Relaxed structures: CaMgGe2Si2

Films of CaMgGe2Si2 with (11-20) faces were cut to different thicknesses. Each has the bulk's composition, and bare surfaces. The in-plane lattice was held at the bulk's, and all atoms relaxed.

The (11-20) surface of CaMgGe2Si2 (R3m), 3.8 Å film, relaxed in PBEsol:
12
Lattice="10.0976 -0.0003 0 -1.4602 6.4889 0 0 0 14.92" pbc="T T F"
Ca 1.406 3.565 6.343
Ge -0.962 5.485 6.278
Ge 9.521 1.216 6.36
Si 4.817 4.173 6.457
Mg 7.177 2.711 7.203
Si 3.223 5.561 7.431
Si 3.953 2.316 7.489
Mg 6.447 5.956 7.717
Si 5.548 0.928 8.463
Ca 2.136 0.321 8.577
Ge -0.232 2.24 8.642
Ge 8.791 4.46 8.56

The (11-20) surface of CaMgGe2Si2 (R3m), 5.8 Å film, relaxed in PBEsol:
18
Lattice="10.0976 -0.0003 0 -1.4602 6.4889 0 0 0 16.8401" pbc="T T F"
Ge 8.653 5.282 6.198
Si 4.661 4.51 6.311
Ca 1.747 3.842 6.403
Mg 7.003 2.912 6.66
Ge 8.936 0.923 6.959
Si 4.159 2.354 7.145
Ca 2.409 0.394 8.42
Si 5.713 1.09 8.42
Ge 0.3 2.294 8.42
Ge -0.911 4.423 8.42
Si 3.661 5.175 8.42
Mg 6.343 5.375 8.42
Si 4.159 2.354 9.695
Ge 8.936 0.923 9.881
Mg 7.003 2.912 10.18
Ca 1.747 3.842 10.437
Si 4.661 4.51 10.529
Ge 8.653 5.282 10.642

The (11-20) surface of CaMgGe2Si2 (R3m), 7.7 Å film, relaxed in PBEsol:
24
Lattice="10.0976 -0.0003 0 -1.4602 6.4889 0 0 0 18.7601" pbc="T T F"
Ge 9.498 1.167 5.92
Ge -1.192 5.304 6.156
Ca 1.548 3.699 6.404
Si 4.69 4.433 6.539
Mg 6.974 2.872 6.972
Si 3.975 2.441 7.479
Mg 6.492 6.118 7.907
Ge -0.216 2.094 8.171
Ge 8.807 4.292 8.437
Ca 2.251 0.292 8.456
Si 5.55 1.027 8.478
Si 3.448 5.192 8.453
Ge 9.538 1.048 10.323
Si 4.178 1.948 10.307
Ca 1.521 3.537 10.304
Si 4.82 4.271 10.282
Ge -0.946 5.338 10.589
Mg 7.222 2.874 10.853
Si 3.245 5.686 11.281
Mg 6.244 6.117 11.788
Si 5.42 1.189 12.221
Ca 2.278 0.454 12.356
Ge -0.462 2.06 12.604
Ge 8.768 4.412 12.84
